Relaxed structures: CrTaC2

Films of CrTaC2 with (10-10) faces were cut to different thicknesses. Each has the bulk's composition, and bare surfaces. Indices refer to the conventional cell of the ordered crystal (R-3m). On the cubic axes of the simpler crystal in which Cr and Ta aren't told apart, (10-10) is of the type {211}. The in-plane lattice was held at the bulk's, and all atoms relaxed.

The (10-10) surface of CrTaC2 (R-3m), 3.6 Å film, spin-polarized, relaxed in PBEsol (Quantum ESPRESSO):
16
Lattice="14.3122 0 0 0 3.0729 0 0 0 15.6628" pbc="T T F"
C 12.569 0 6.747
Ta 4.286 1.536 6.747
C 5.696 0 6.781
C 2.112 1.536 6.904
Cr 11.385 1.536 6.948
C 9.231 1.536 7.043
Ta 0.009 1.536 7.28
Cr 7.264 1.536 7.487
Cr 2.277 0 8.176
Ta 9.533 0 8.383
C 0.31 0 8.619
Cr 12.469 0 8.715
C 7.43 0 8.758
Ta 5.256 0 8.916
C 3.846 1.536 8.882
C 11.285 1.536 8.916

The (10-10) surface of CrTaC2 (R-3m), 4.4 Å film, spin-polarized, relaxed in PBEsol (Quantum ESPRESSO):
20
Lattice="14.3122 0 0 0 3.0729 0 0 0 16.5504" pbc="T T F"
Cr 12.329 1.536 6.33
C 7.876 1.536 6.444
Ta 9.19 0 6.85
C 13.304 0 6.993
C 2.153 1.536 7.139
Ta 4.409 1.536 7.251
C 10.752 1.536 7.348
C 5.782 0 7.716
Cr 2.398 0 8.137
Ta 0 1.536 8.275
Cr 7.156 1.536 8.275
Cr 11.915 0 8.413
C 8.53 0 8.834
C 3.561 1.536 9.202
Ta 9.903 1.536 9.299
C 12.159 1.536 9.411
C 1.008 0 9.557
Ta 5.122 0 9.7
C 6.436 1.536 10.106
Cr 1.983 1.536 10.221

The (10-10) surface of CrTaC2 (R-3m), 5.3 Å film, spin-polarized, relaxed in PBEsol (Quantum ESPRESSO):
24
Lattice="14.3122 0 0 0 3.0729 0 0 0 17.438" pbc="T T F"
C 2.068 1.536 6.563
C 8.085 1.536 6.773
Cr 11.894 1.536 6.803
Ta 4.691 1.536 6.942
C 13.009 0 7.041
Ta 9.324 0 7.392
Cr 2.416 0 7.476
C 5.869 0 7.662
Ta 0.056 1.536 7.842
C 10.761 1.536 8.242
Cr 7.092 1.536 8.358
C 3.552 1.536 8.55
C 1.219 0 8.888
Cr 11.991 0 9.08
C 8.322 0 9.196
Ta 4.715 0 9.596
C 13.214 1.536 9.776
Cr 2.355 1.536 9.962
Ta 9.759 1.536 10.046
C 6.074 1.536 10.397
Ta 0.08 0 10.496
Cr 7.188 0 10.635
C 10.998 0 10.665
C 2.703 0 10.875
